Relaxed structures from a DFT study of H on N's site in GaN (P63mc)

They can include metastable forms and reference structures, such as a clean host or a free molecule. Learned potentials proposed many of the starting structures, and made any amorphous part.

A periodic cell (Ga70HN69, charge +2), relaxed in r2SCAN:
140
Lattice="9.5516 5.5146 -5.1844 3.1839 11.0292 5.1844 11.1435 -2.7573 5.1844" pbc="T T T"
N 7.973 4.599 -3.243
N 11.132 4.598 -3.243
H 9.528 7.324 -3.169
Ga 6.354 3.661 -2.594
Ga 9.552 3.662 -2.584
Ga 11.303 6.342 -2.533
Ga 7.821 6.352 -2.542
N 1.604 0.912 -0.634
N 6.372 3.678 -0.647
N 9.552 3.675 -0.642
N 12.733 3.681 -0.646
N 15.918 3.677 -0.64
N 7.967 6.437 -0.648
N 11.139 6.436 -0.645
N 14.324 6.437 -0.645
N 9.553 9.186 -0.644
N 12.739 9.192 -0.639
N 11.146 11.942 -0.645
Ga 3.203 1.849 -0.017
Ga 6.371 1.837 -0.006
Ga 9.548 1.83 -0.007
Ga 12.741 1.838 -0.01
Ga 4.783 4.599 -0.004
Ga 7.963 4.578 0.009
Ga 11.141 4.575 0.01
Ga 14.325 4.598 -0.004
Ga 17.493 4.606 -0.016
Ga 6.354 7.364 0.009
Ga 9.551 7.352 0.008
Ga 12.75 7.366 0.015
Ga 15.916 7.36 0
Ga 7.941 10.118 0.012
Ga 11.164 10.116 0.016
Ga 14.337 10.115 0.006
Ga 12.741 12.86 0.001
N 4.771 -0.915 1.949
N 6.368 1.843 1.947
N 9.549 1.843 1.95
N 12.741 1.844 1.948
N 15.924 1.841 1.949
N 3.175 1.85 1.941
N 1.599 4.584 1.941
N 4.774 4.595 1.948
N 7.958 4.598 1.948
N 14.33 4.601 1.947
N 17.522 4.604 1.942
N 19.099 7.342 1.939
N 6.37 7.35 1.949
N 9.552 7.354 1.941
N 17.509 10.11 1.948
N 9.557 12.867 1.948
N 15.917 12.868 1.948
N 11.143 4.598 1.95
N 12.734 7.353 1.954
N 15.923 7.353 1.952
N 7.962 10.109 1.951
N 11.144 10.108 1.954
N 14.328 10.11 1.956
N 12.737 12.87 1.952
Ga 4.8 0.917 2.592
Ga 7.959 0.921 2.585
Ga 11.146 0.939 2.555
Ga 14.329 0.92 2.583
Ga 3.201 3.686 2.607
Ga 6.368 3.679 2.593
Ga 9.55 3.682 2.588
Ga 12.737 3.682 2.587
Ga 15.899 3.673 2.591
Ga 4.779 6.433 2.593
Ga 7.962 6.435 2.591
Ga 11.143 6.435 2.595
Ga 14.326 6.438 2.592
Ga 17.498 6.441 2.601
Ga 6.371 9.187 2.589
Ga 9.553 9.191 2.594
Ga 12.739 9.193 2.598
Ga 15.918 9.194 2.594
Ga 19.094 9.216 2.589
Ga 7.965 11.947 2.588
Ga 11.146 11.946 2.592
Ga 14.329 11.945 2.593
Ga 17.512 11.95 2.587
Ga 15.936 14.687 2.589
Ga 20.696 6.632 2.656
N 7.957 0.921 4.542
N 14.332 0.921 4.541
N 6.37 3.677 4.542
N 9.554 3.678 4.542
N 12.737 3.676 4.542
N 15.925 3.678 4.538
N 4.778 6.433 4.542
N 7.963 6.434 4.539
N 11.142 6.433 4.542
N 14.326 6.432 4.542
N 17.512 6.434 4.542
N 3.185 9.187 4.542
N 6.371 9.19 4.543
N 9.551 9.188 4.542
N 15.922 9.191 4.549
N 19.107 9.185 4.537
N 7.96 11.948 4.542
N 11.142 11.946 4.542
N 14.33 11.948 4.548
N 20.696 11.945 4.544
N 17.516 11.95 4.54
N 9.54 -1.847 4.55
N 11.145 0.932 4.552
N 12.735 9.19 4.551
Ga 11.143 -0.921 4.907
Ga 12.755 1.85 5.167
Ga 9.533 1.852 5.166
Ga 7.958 4.601 5.18
Ga 11.145 4.6 5.179
Ga 14.329 4.599 5.178
Ga 6.372 7.348 5.18
Ga 12.733 7.349 5.179
Ga 9.552 7.352 5.185
Ga 15.911 7.353 5.177
Ga 4.779 10.087 5.167
Ga 7.965 10.108 5.18
Ga 11.14 10.108 5.178
Ga 14.327 10.109 5.179
Ga 17.514 10.114 5.174
Ga 20.697 10.106 5.181
Ga 22.287 12.844 5.168
Ga 19.103 12.867 5.179
N 11.145 4.589 7.134
N 14.333 4.595 7.131
N 12.733 7.346 7.136
N 15.922 7.349 7.133
N 9.551 7.353 7.136
N 11.137 10.111 7.136
N 17.519 10.112 7.132
N 14.327 10.111 7.153
Ga 12.717 9.181 7.74
Ga 15.938 9.183 7.739
Ga 12.747 3.702 7.776
Ga 11.138 6.432 7.774
Ga 14.328 6.433 7.769
Ga 9.547 9.188 7.774

A periodic cell (Ga70HN69), relaxed in r2SCAN:
140
Lattice="9.5516 5.5146 -5.1844 3.1839 11.0292 5.1844 11.1435 -2.7573 5.1844" pbc="T T T"
N 11.166 4.559 -3.259
N 7.971 4.647 -3.211
Ga 11.051 6.472 -2.823
Ga 6.367 3.687 -2.585
Ga 9.566 3.692 -2.592
H 8.714 7.868 -2.551
Ga 7.822 6.447 -2.508
N 11.089 6.461 -0.766
N 1.676 0.864 -0.717
N 6.363 3.672 -0.634
N 9.547 3.669 -0.639
N 12.729 3.68 -0.644
N 15.925 3.68 -0.637
N 7.932 6.414 -0.586
N 14.312 6.433 -0.643
N 9.551 9.239 -0.565
N 12.725 9.199 -0.644
N 11.145 11.957 -0.635
Ga 12.692 7.348 -0.053
Ga 3.214 1.825 -0.025
Ga 6.381 1.832 0.009
Ga 9.567 1.834 0.015
Ga 12.727 1.843 0.005
Ga 4.768 4.592 0.004
Ga 7.957 4.573 0.019
Ga 11.132 4.631 -0.05
Ga 14.321 4.596 -0.004
Ga 17.526 4.595 -0.003
Ga 6.34 7.36 0.017
Ga 9.54 7.364 -0.012
Ga 15.905 7.352 -0.001
Ga 7.935 10.136 0.028
Ga 11.158 10.133 0.03
Ga 14.321 10.108 -0.001
Ga 12.738 12.874 0.003
N 4.791 -0.927 1.947
N 3.213 1.834 1.925
N 11.131 4.611 1.921
N 17.444 4.609 1.947
N 9.546 7.357 1.944
N 12.709 7.355 1.917
N 19.047 7.426 1.944
N 17.491 10.133 1.946
N 15.919 12.867 1.947
N 6.375 1.834 1.959
N 9.57 1.829 1.973
N 12.723 1.832 1.964
N 15.916 1.841 1.957
N 1.541 4.56 1.974
N 4.757 4.593 1.955
N 7.954 4.586 1.964
N 14.296 4.597 1.95
N 6.358 7.348 1.959
N 15.893 7.36 1.952
N 7.955 10.12 1.966
N 11.146 10.124 1.972
N 14.315 10.116 1.951
N 9.563 12.882 1.956
N 12.73 12.881 1.955
Ga 4.776 0.909 2.589
Ga 7.966 0.919 2.601
Ga 11.15 0.886 2.633
Ga 14.322 0.919 2.592
Ga 3.166 3.655 2.59
Ga 6.356 3.672 2.595
Ga 9.556 3.675 2.588
Ga 12.707 3.675 2.587
Ga 15.87 3.676 2.594
Ga 4.766 6.429 2.595
Ga 7.958 6.431 2.585
Ga 11.134 6.437 2.588
Ga 14.297 6.439 2.577
Ga 17.487 6.451 2.589
Ga 6.366 9.188 2.589
Ga 9.553 9.195 2.591
Ga 12.729 9.187 2.589
Ga 15.907 9.201 2.587
Ga 19.078 9.246 2.592
Ga 7.967 11.96 2.592
Ga 11.15 11.959 2.608
Ga 14.324 11.957 2.589
Ga 17.507 11.964 2.59
Ga 15.931 14.705 2.586
Ga 20.6 6.587 2.702
N 14.323 0.916 4.546
N 6.362 3.676 4.547
N 9.559 3.668 4.542
N 12.719 3.658 4.548
N 15.904 3.675 4.547
N 4.773 6.433 4.547
N 7.969 6.425 4.538
N 11.148 6.431 4.544
N 14.312 6.427 4.534
N 17.512 6.434 4.541
N 3.185 9.19 4.541
N 6.392 9.166 4.534
N 9.566 9.186 4.545
N 12.74 9.183 4.542
N 15.922 9.19 4.54
N 19.104 9.207 4.543
N 7.992 11.94 4.538
N 14.331 11.945 4.541
N 17.509 11.96 4.543
N 9.604 -1.819 4.597
N 11.148 0.848 4.605
N 7.955 0.92 4.555
N 11.159 11.947 4.56
N 20.704 11.96 4.559
Ga 9.56 1.825 5.181
Ga 12.72 1.812 5.194
Ga 7.961 4.589 5.176
Ga 11.14 4.596 5.189
Ga 14.307 4.589 5.179
Ga 6.376 7.34 5.18
Ga 9.556 7.35 5.186
Ga 15.908 7.346 5.166
Ga 12.733 7.355 5.194
Ga 4.801 10.081 5.159
Ga 7.972 10.102 5.178
Ga 11.156 10.105 5.196
Ga 14.327 10.108 5.179
Ga 17.51 10.122 5.176
Ga 20.699 10.12 5.189
Ga 19.102 12.872 5.187
Ga 22.3 12.883 5.194
Ga 11.292 -1.024 5.335
N 11.142 4.607 7.144
N 14.312 4.582 7.134
N 15.917 7.33 7.112
N 9.557 7.353 7.139
N 14.342 10.101 7.128
N 17.525 10.118 7.12
N 12.74 7.363 7.15
N 11.167 10.106 7.154
Ga 15.939 9.174 7.738
Ga 12.725 3.674 7.785
Ga 11.151 6.446 7.788
Ga 14.325 6.428 7.772
Ga 9.566 9.192 7.779
Ga 12.767 9.2 7.814

A periodic cell (Ga70HN69, charge +1, atomic moments summing to 0.6 μB), relaxed in r2SCAN:
140
Lattice="9.5516 5.5146 -5.1844 3.1839 11.0292 5.1844 11.1435 -2.7573 5.1844" pbc="T T T"
H 9.958 7.015 -3.647
N 11.158 4.561 -3.251
N 7.984 4.674 -3.217
Ga 6.374 3.701 -2.589
Ga 9.55 3.685 -2.586
Ga 11.265 6.352 -2.617
Ga 7.87 6.491 -2.52
N 1.657 0.879 -0.709
N 11.118 6.446 -0.694
N 6.367 3.683 -0.639
N 9.548 3.678 -0.639
N 12.731 3.681 -0.646
N 15.922 3.681 -0.638
N 7.944 6.436 -0.601
N 14.317 6.435 -0.644
N 9.542 9.215 -0.588
N 12.728 9.194 -0.638
N 11.143 11.95 -0.636
Ga 3.211 1.835 -0.029
Ga 6.377 1.842 -0.001
Ga 9.554 1.836 0.001
Ga 12.736 1.841 -0.005
Ga 4.772 4.598 0.003
Ga 7.957 4.584 0.014
Ga 11.137 4.595 -0.009
Ga 14.323 4.597 -0.002
Ga 17.507 4.604 -0.008
Ga 6.34 7.368 0.02
Ga 9.539 7.367 0.006
Ga 12.729 7.361 -0.007
Ga 15.91 7.357 0.001
Ga 7.933 10.132 0.023
Ga 11.151 10.125 0.02
Ga 14.326 10.113 0.003
Ga 12.736 12.869 0.002
N 4.783 -0.92 1.949
N 3.201 1.842 1.931
N 11.137 4.603 1.94
N 17.475 4.619 1.943
N 9.549 7.355 1.95
N 12.718 7.355 1.941
N 19.061 7.381 1.943
N 15.921 12.86 1.948
N 6.374 1.843 1.951
N 9.558 1.839 1.957
N 12.734 1.839 1.952
N 15.919 1.846 1.956
N 1.535 4.542 1.97
N 4.758 4.592 1.955
N 7.953 4.593 1.958
N 14.31 4.599 1.951
N 6.359 7.35 1.961
N 15.896 7.362 1.952
N 7.955 10.121 1.964
N 11.142 10.121 1.964
N 14.317 10.116 1.954
N 17.501 10.118 1.95
N 9.566 12.893 1.955
N 12.732 12.884 1.955
Ga 4.802 0.914 2.59
Ga 7.963 0.922 2.591
Ga 11.147 0.919 2.58
Ga 14.326 0.921 2.589
Ga 3.168 3.676 2.601
Ga 6.358 3.679 2.596
Ga 9.549 3.68 2.591
Ga 12.722 3.676 2.593
Ga 15.887 3.678 2.597
Ga 4.765 6.431 2.597
Ga 7.957 6.433 2.59
Ga 11.135 6.435 2.596
Ga 14.307 6.437 2.588
Ga 17.482 6.454 2.594
Ga 6.368 9.188 2.591
Ga 9.55 9.195 2.592
Ga 12.73 9.193 2.594
Ga 15.909 9.201 2.59
Ga 19.09 9.219 2.593
Ga 7.973 11.963 2.589
Ga 11.147 11.958 2.6
Ga 14.324 11.954 2.59
Ga 17.513 11.952 2.589
Ga 15.943 14.681 2.587
Ga 20.595 6.482 2.671
N 7.954 0.921 4.544
N 14.324 0.918 4.546
N 6.363 3.677 4.546
N 9.555 3.669 4.543
N 15.91 3.679 4.547
N 4.773 6.434 4.547
N 7.966 6.428 4.541
N 11.142 6.428 4.545
N 14.314 6.427 4.54
N 17.506 6.437 4.543
N 3.183 9.194 4.545
N 6.384 9.177 4.541
N 9.557 9.186 4.544
N 12.734 9.188 4.547
N 15.92 9.193 4.545
N 19.106 9.2 4.543
N 7.979 11.946 4.54
N 14.329 11.952 4.544
N 17.514 11.958 4.541
N 9.563 -1.833 4.553
N 11.144 0.892 4.566
N 12.724 3.66 4.55
N 11.148 11.95 4.55
N 20.703 11.959 4.557
Ga 11.211 -0.972 5.01
Ga 9.542 1.836 5.179
Ga 12.732 1.828 5.197
Ga 7.959 4.593 5.181
Ga 11.139 4.595 5.19
Ga 14.311 4.592 5.185
Ga 6.374 7.341 5.18
Ga 15.905 7.349 5.169
Ga 9.553 7.35 5.187
Ga 12.729 7.351 5.185
Ga 4.794 10.083 5.159
Ga 7.97 10.106 5.178
Ga 11.143 10.11 5.183
Ga 14.324 10.112 5.175
Ga 17.514 10.121 5.171
Ga 20.698 10.117 5.187
Ga 19.103 12.873 5.187
Ga 22.294 12.873 5.192
N 11.139 4.596 7.142
N 14.308 4.579 7.139
N 15.915 7.331 7.119
N 9.556 7.353 7.14
N 12.734 7.352 7.139
N 11.148 10.112 7.14
N 14.336 10.106 7.138
N 17.527 10.118 7.12
Ga 15.948 9.172 7.713
Ga 12.717 3.661 7.784
Ga 11.146 6.435 7.785
Ga 14.32 6.424 7.772
Ga 9.558 9.19 7.777
Ga 12.736 9.188 7.758

A periodic cell (Ga36HN35), relaxed in r2SCAN:
72
Lattice="9.5516 0 0 4.7758 8.2719 0 0 0 10.3689" pbc="T T T"
Ga 3.209 1.841 0.002
Ga 6.374 1.855 0.031
Ga 4.767 4.613 0.032
Ga 6.4 7.339 0.023
Ga 9.562 7.351 0.034
Ga 7.964 4.576 0.059
Ga 11.136 4.582 0.07
Ga 12.742 7.376 0.064
H 9.959 1.049 1.29
N 3.144 1.852 1.965
N 6.316 1.884 1.979
N 4.712 4.628 1.984
N 7.913 4.608 1.997
N 11.061 4.566 2.018
N 6.394 7.307 1.981
N 9.547 7.363 1.984
N 12.74 7.471 2.019
Ga 1.612 0.87 2.586
Ga 4.764 0.918 2.622
Ga 3.129 3.695 2.629
Ga 6.314 3.721 2.628
Ga 7.983 6.413 2.64
Ga 4.753 6.47 2.622
Ga 11.137 6.454 2.635
Ga 7.989 1.127 2.689
Ga 9.416 3.535 2.694
N 1.555 0.933 4.537
N 4.757 0.93 4.569
N 7.932 0.94 4.641
N 3.163 3.696 4.577
N 6.345 3.702 4.584
N 4.758 6.448 4.573
N 7.958 6.445 4.588
N 11.137 6.45 4.585
N 9.532 3.713 4.657
Ga 3.17 1.859 5.185
Ga 6.336 1.866 5.223
Ga 9.528 1.868 5.231
Ga 4.754 4.615 5.219
Ga 7.937 4.614 5.245
Ga 11.126 4.619 5.229
Ga 6.355 7.351 5.191
Ga 9.547 7.365 5.223
Ga 12.722 7.367 5.216
N 3.195 1.849 7.13
N 6.369 7.33 7.137
N 9.558 1.828 7.184
N 6.354 1.851 7.173
N 4.765 4.604 7.174
N 7.952 4.589 7.199
N 11.136 4.599 7.191
N 12.727 7.347 7.173
N 9.552 7.354 7.178
Ga 1.626 0.896 7.728
Ga 4.772 0.922 7.806
Ga 7.941 0.915 7.778
Ga 3.177 3.679 7.809
Ga 6.353 3.684 7.822
Ga 9.55 3.67 7.815
Ga 4.77 6.442 7.813
Ga 7.96 6.43 7.813
Ga 11.143 6.433 7.831
N 1.704 0.867 9.642
N 7.95 0.922 9.737
N 4.799 0.918 9.758
N 9.561 3.62 9.801
N 3.181 3.682 9.763
N 6.36 3.69 9.77
N 7.987 6.407 9.763
N 11.158 6.424 9.79
N 4.781 6.456 9.768
Ga 9.63 1.731 10.202

A periodic cell (Ga36HN35), relaxed in r2SCAN:
72
Lattice="9.5516 0 0 4.7758 8.2719 0 0 0 10.3689" pbc="T T T"
Ga 6.389 1.863 0.011
Ga 4.776 4.618 0.008
Ga 7.974 4.586 0.025
Ga 11.146 4.59 0.042
Ga 9.571 7.362 0.009
Ga 12.756 7.386 0.037
H 10.047 1.162 1.292
N 3.169 1.859 1.937
N 6.398 7.315 1.949
N 6.321 1.894 1.955
N 4.717 4.638 1.957
N 7.915 4.623 1.963
N 11.061 4.567 1.991
N 9.556 7.37 1.958
N 12.753 7.488 1.992
Ga 1.652 0.865 2.558
Ga 4.78 0.928 2.594
Ga 3.135 3.701 2.599
Ga 6.318 3.731 2.598
Ga 7.99 6.422 2.608
Ga 4.758 6.479 2.595
Ga 11.148 6.462 2.605
Ga 7.998 1.157 2.67
Ga 9.402 3.542 2.673
N 1.564 0.945 4.502
N 4.769 0.937 4.542
N 3.171 3.707 4.547
N 4.765 6.456 4.546
N 7.938 0.945 4.623
N 6.351 3.71 4.556
N 9.54 3.723 4.634
N 7.967 6.456 4.556
N 11.147 6.457 4.556
Ga 3.182 1.869 5.151
Ga 6.346 1.875 5.203
Ga 9.535 1.876 5.203
Ga 4.762 4.623 5.195
Ga 7.944 4.625 5.214
Ga 11.135 4.628 5.203
Ga 6.362 7.36 5.158
Ga 9.558 7.372 5.196
Ga 12.73 7.374 5.195
N 3.207 1.858 7.097
N 4.775 4.613 7.149
N 6.38 7.34 7.103
N 9.571 1.836 7.158
N 6.369 1.859 7.153
N 7.96 4.598 7.167
N 11.146 4.61 7.164
N 9.564 7.362 7.151
N 12.737 7.357 7.153
Ga 1.641 0.904 7.699
Ga 4.784 0.931 7.775
Ga 7.957 0.924 7.759
Ga 3.185 3.688 7.779
Ga 6.363 3.694 7.796
Ga 9.558 3.681 7.782
Ga 7.971 6.438 7.78
Ga 11.153 6.441 7.811
Ga 4.782 6.451 7.783
N 1.717 0.87 9.611
N 4.817 0.926 9.727
N 7.977 0.937 9.724
N 3.191 3.688 9.734
N 6.37 3.697 9.744
N 8 6.417 9.73
N 4.793 6.46 9.74
N 9.571 3.635 9.765
N 11.17 6.434 9.769
Ga 9.656 1.752 10.173
Ga 3.225 1.846 10.342
Ga 6.413 7.344 10.361

A periodic cell (Ga70HN69), relaxed in r2SCAN:
140
Lattice="9.5516 5.5146 -5.1844 3.1839 11.0292 5.1844 11.1435 -2.7573 5.1844" pbc="T T T"
H 10.208 6.945 -3.826
N 11.174 4.549 -3.256
N 8 4.749 -3.201
Ga 6.401 3.747 -2.59
Ga 9.539 3.716 -2.594
Ga 11.272 6.355 -2.636
Ga 8.004 6.698 -2.527
N 1.689 0.857 -0.762
N 11.11 6.445 -0.703
N 6.362 3.683 -0.639
N 9.542 3.682 -0.641
N 12.732 3.679 -0.647
N 15.927 3.678 -0.64
N 7.925 6.436 -0.572
N 14.315 6.429 -0.644
N 9.531 9.213 -0.566
N 12.721 9.189 -0.64
N 11.139 11.945 -0.636
Ga 3.215 1.822 -0.031
Ga 6.381 1.845 -0.005
Ga 9.551 1.843 -0.006
Ga 12.735 1.841 -0.007
Ga 4.764 4.595 0.002
Ga 7.946 4.604 0.004
Ga 11.133 4.597 -0.014
Ga 14.325 4.591 0.003
Ga 17.514 4.603 0.013
Ga 6.336 7.361 0.019
Ga 9.522 7.364 0.013
Ga 12.72 7.355 -0.013
Ga 15.907 7.354 0
Ga 7.937 10.128 0.019
Ga 11.128 10.112 0.009
Ga 14.314 10.109 -0.001
Ga 12.727 12.87 0
N 4.791 -0.93 1.946
N 3.232 1.829 1.928
N 6.383 1.838 1.95
N 12.733 1.834 1.949
N 11.13 4.597 1.94
N 12.706 7.353 1.938
N 15.868 7.371 1.95
N 15.921 12.854 1.947
N 9.558 1.834 1.951
N 15.917 1.847 1.957
N 1.477 4.479 1.985
N 4.744 4.585 1.956
N 7.946 4.587 1.961
N 14.295 4.592 1.953
N 17.439 4.627 1.952
N 6.347 7.347 1.969
N 9.544 7.349 1.964
N 19.038 7.388 1.951
N 7.951 10.125 1.968
N 11.138 10.124 1.965
N 14.306 10.122 1.952
N 17.496 10.116 1.952
N 9.572 12.916 1.958
N 12.726 12.898 1.954
Ga 4.814 0.904 2.589
Ga 7.969 0.917 2.594
Ga 11.147 0.914 2.575
Ga 14.328 0.92 2.59
Ga 3.141 3.663 2.591
Ga 6.35 3.676 2.592
Ga 9.54 3.673 2.59
Ga 12.715 3.668 2.597
Ga 15.894 3.682 2.598
Ga 4.752 6.425 2.595
Ga 7.947 6.427 2.589
Ga 11.129 6.428 2.597
Ga 14.294 6.431 2.585
Ga 17.459 6.458 2.586
Ga 6.365 9.186 2.59
Ga 9.547 9.193 2.588
Ga 12.721 9.193 2.589
Ga 15.9 9.204 2.587
Ga 19.089 9.197 2.595
Ga 17.514 11.946 2.586
Ga 7.981 11.972 2.585
Ga 11.145 11.964 2.594
Ga 14.315 11.961 2.586
Ga 15.946 14.677 2.584
Ga 20.488 6.257 2.662
N 7.951 0.919 4.543
N 14.317 0.909 4.546
N 6.356 3.675 4.545
N 9.549 3.66 4.543
N 4.767 6.432 4.548
N 7.963 6.42 4.545
N 11.141 6.418 4.547
N 14.306 6.418 4.538
N 17.498 6.438 4.543
N 3.182 9.195 4.544
N 6.389 9.168 4.54
N 9.562 9.18 4.544
N 12.734 9.182 4.543
N 15.916 9.191 4.543
N 19.106 9.203 4.547
N 7.992 11.941 4.536
N 11.152 11.947 4.546
N 14.326 11.951 4.541
N 17.514 11.96 4.538
N 9.576 -1.824 4.552
N 11.138 0.884 4.553
N 12.714 3.644 4.556
N 15.897 3.675 4.552
N 20.712 11.965 4.561
Ga 11.245 -0.981 4.992
Ga 9.541 1.826 5.199
Ga 12.714 1.805 5.218
Ga 7.956 4.585 5.184
Ga 11.133 4.583 5.195
Ga 14.299 4.578 5.187
Ga 6.371 7.335 5.178
Ga 9.552 7.343 5.185
Ga 12.726 7.344 5.184
Ga 15.901 7.34 5.163
Ga 4.798 10.082 5.153
Ga 7.974 10.101 5.175
Ga 11.145 10.109 5.181
Ga 14.322 10.11 5.17
Ga 17.516 10.121 5.164
Ga 20.699 10.122 5.19
Ga 19.105 12.872 5.19
Ga 22.301 12.894 5.217
N 11.135 4.587 7.146
N 14.285 4.556 7.142
N 9.56 7.344 7.139
N 12.732 7.346 7.138
N 15.907 7.313 7.108
N 11.153 10.106 7.138
N 14.337 10.101 7.129
N 17.534 10.121 7.108
Ga 15.959 9.159 7.686
Ga 12.689 3.605 7.783
Ga 11.149 6.424 7.79
Ga 14.311 6.408 7.772
Ga 9.564 9.18 7.778
Ga 12.739 9.183 7.762

A periodic cell (Ga36HN35, charge +2), relaxed in HSE06:
72
Lattice="9.5516 0 0 4.7758 8.2719 0 0 0 10.3689" pbc="T T T"
N 3.181 1.844 1.948
N 6.392 1.845 1.947
N 7.966 4.582 1.948
N 11.158 4.579 1.946
N 6.367 7.35 1.948
N 12.761 7.352 1.946
H 9.53 1.801 2.023
N 4.786 4.59 1.954
N 9.562 7.349 1.957
Ga 4.79 0.912 2.598
Ga 3.206 3.68 2.612
Ga 6.367 3.681 2.61
Ga 4.788 6.416 2.61
Ga 7.972 6.434 2.598
Ga 11.153 6.437 2.599
Ga 1.759 0.821 2.663
Ga 7.833 0.833 2.654
Ga 9.561 3.876 2.671
N 1.6 0.92 4.549
N 4.789 0.919 4.54
N 7.977 0.921 4.548
N 6.382 3.676 4.55
N 4.79 6.432 4.55
N 7.974 6.434 4.541
N 11.158 6.433 4.541
N 3.197 3.676 4.551
N 9.563 3.672 4.553
Ga 3.212 1.849 5.201
Ga 6.367 1.849 5.2
Ga 9.564 1.837 5.197
Ga 4.79 4.594 5.196
Ga 7.952 4.604 5.205
Ga 11.176 4.602 5.203
Ga 6.378 7.332 5.201
Ga 12.753 7.335 5.198
Ga 9.566 7.353 5.195
N 3.196 1.835 7.142
N 6.372 1.836 7.142
N 4.784 4.59 7.142
N 7.964 4.595 7.146
N 11.155 4.593 7.144
N 6.377 7.342 7.142
N 9.561 7.348 7.141
N 12.744 7.343 7.14
N 9.561 1.834 7.151
Ga 1.619 0.903 7.746
Ga 7.95 0.903 7.744
Ga 9.559 3.692 7.749
Ga 4.785 0.91 7.779
Ga 3.197 3.675 7.78
Ga 6.371 3.675 7.78
Ga 4.784 6.423 7.779
Ga 7.974 6.433 7.78
Ga 11.148 6.433 7.779
N 1.613 0.912 9.737
N 4.79 0.918 9.736
N 7.965 0.913 9.733
N 3.198 3.675 9.735
N 6.382 3.677 9.734
N 9.564 3.683 9.742
N 4.791 6.432 9.734
N 7.976 6.434 9.736
N 11.157 6.433 9.736
Ga 9.564 1.834 10.094
Ga 3.208 1.846 10.353
Ga 6.371 1.847 10.352
Ga 4.789 4.594 10.366
Ga 7.959 4.602 10.356
Ga 11.17 4.6 10.352
Ga 6.38 7.337 10.356
Ga 12.753 7.338 10.352
Ga 9.566 7.353 10.365

A periodic cell (Ga36HN35, charge +1, net moment 1 μB), relaxed in HSE06:
72
Lattice="9.5516 0 0 4.7758 8.2719 0 0 0 10.3689" pbc="T T T"
Ga 4.781 4.601 0.009
Ga 7.972 4.586 0.009
Ga 11.154 4.588 0.018
Ga 9.57 7.352 0.005
Ga 12.753 7.355 0.012
H 9.895 1.443 1.546
N 3.186 1.85 1.942
N 6.353 1.867 1.95
N 6.381 7.327 1.945
N 4.751 4.609 1.964
N 7.933 4.613 1.96
N 11.103 4.57 1.978
N 9.56 7.358 1.962
N 12.752 7.412 1.975
Ga 1.702 0.844 2.582
Ga 4.779 0.918 2.599
Ga 3.167 3.687 2.609
Ga 6.346 3.703 2.61
Ga 4.774 6.443 2.605
Ga 7.975 6.435 2.605
Ga 11.146 6.44 2.606
Ga 7.867 0.95 2.678
Ga 9.479 3.732 2.687
N 1.578 0.936 4.505
N 4.779 0.929 4.545
N 7.954 0.929 4.593
N 3.183 3.692 4.554
N 6.37 3.692 4.56
N 9.551 3.712 4.614
N 4.777 6.442 4.551
N 7.969 6.447 4.552
N 11.152 6.445 4.552
Ga 3.191 1.857 5.176
Ga 6.353 1.863 5.213
Ga 9.551 1.86 5.192
Ga 4.776 4.606 5.199
Ga 7.944 4.619 5.225
Ga 11.159 4.618 5.216
Ga 12.741 7.348 5.206
Ga 6.368 7.353 5.178
Ga 9.561 7.363 5.199
N 3.201 1.843 7.12
N 9.567 1.831 7.147
N 4.779 4.597 7.149
N 6.377 7.338 7.121
N 9.562 7.351 7.148
N 6.373 1.844 7.156
N 7.962 4.594 7.169
N 11.151 4.599 7.164
N 12.741 7.348 7.154
Ga 1.628 0.9 7.726
Ga 4.784 0.916 7.778
Ga 7.961 0.914 7.763
Ga 3.191 3.677 7.785
Ga 6.366 3.682 7.796
Ga 9.56 3.677 7.774
Ga 4.784 6.433 7.784
Ga 7.972 6.435 7.784
Ga 11.151 6.435 7.8
N 1.668 0.882 9.669
N 4.807 0.916 9.733
N 7.982 0.919 9.737
N 3.193 3.676 9.741
N 6.376 3.684 9.747
N 4.791 6.439 9.74
N 7.989 6.418 9.736
N 9.569 3.646 9.761
N 11.164 6.428 9.757
Ga 9.625 1.78 10.189
Ga 3.219 1.838 10.348
Ga 6.385 1.849 10.362
Ga 6.397 7.332 10.356

A periodic cell (Ga36HN35), relaxed in HSE06:
72
Lattice="9.5516 0 0 4.7758 8.2719 0 0 0 10.3689" pbc="T T T"
Ga 9.713 1.701 0.118
N 3.202 1.819 1.917
N 6.346 1.831 1.932
N 4.763 4.581 1.948
N 7.929 4.645 1.941
N 6.385 7.309 1.912
N 9.574 7.336 1.945
N 11.117 4.548 1.964
N 12.754 7.361 1.954
Ga 1.497 0.937 2.359
Ga 4.762 0.9 2.578
H 8.774 2.347 2.643
Ga 3.181 3.643 2.585
Ga 6.37 3.674 2.583
Ga 4.797 6.422 2.577
Ga 11.157 6.416 2.595
Ga 7.96 6.462 2.583
Ga 7.859 0.897 2.653
Ga 9.48 3.825 2.703
N 1.56 0.936 4.412
N 4.788 0.908 4.529
N 3.198 3.672 4.535
N 6.394 3.664 4.541
N 4.789 6.417 4.529
N 7.975 6.436 4.537
N 11.166 6.423 4.545
N 7.957 0.891 4.577
N 9.573 3.721 4.618
Ga 3.171 1.82 5.122
Ga 6.372 7.372 5.123
Ga 6.37 1.832 5.2
Ga 9.56 1.843 5.159
Ga 4.797 4.58 5.174
Ga 7.959 4.608 5.221
Ga 11.178 4.598 5.219
Ga 9.571 7.343 5.18
Ga 12.758 7.329 5.198
N 3.213 1.816 7.083
N 6.398 1.815 7.147
N 9.584 1.807 7.112
N 4.799 4.568 7.127
N 6.39 7.32 7.082
N 9.582 7.325 7.129
N 12.757 7.327 7.146
N 7.983 4.565 7.164
N 11.165 4.57 7.166
Ga 1.632 0.883 7.724
Ga 4.798 0.893 7.754
Ga 8.004 0.899 7.786
Ga 3.209 3.645 7.765
Ga 9.577 3.623 7.802
Ga 6.386 3.653 7.784
Ga 4.804 6.408 7.758
Ga 7.984 6.414 7.759
Ga 11.169 6.408 7.792
N 1.707 0.841 9.639
N 4.838 0.889 9.705
N 8.038 0.902 9.749
N 3.216 3.648 9.72
N 6.399 3.653 9.735
N 4.81 6.404 9.713
N 8.016 6.387 9.707
N 11.183 6.395 9.747
N 9.588 3.577 9.776
Ga 3.243 1.804 10.331
Ga 6.424 1.81 10.349
Ga 6.421 7.3 10.332
Ga 11.159 4.543 10.365
Ga 4.802 4.57 10.362
Ga 8.005 4.554 10.362
Ga 9.589 7.327 10.356
Ga 12.776 7.337 10.358
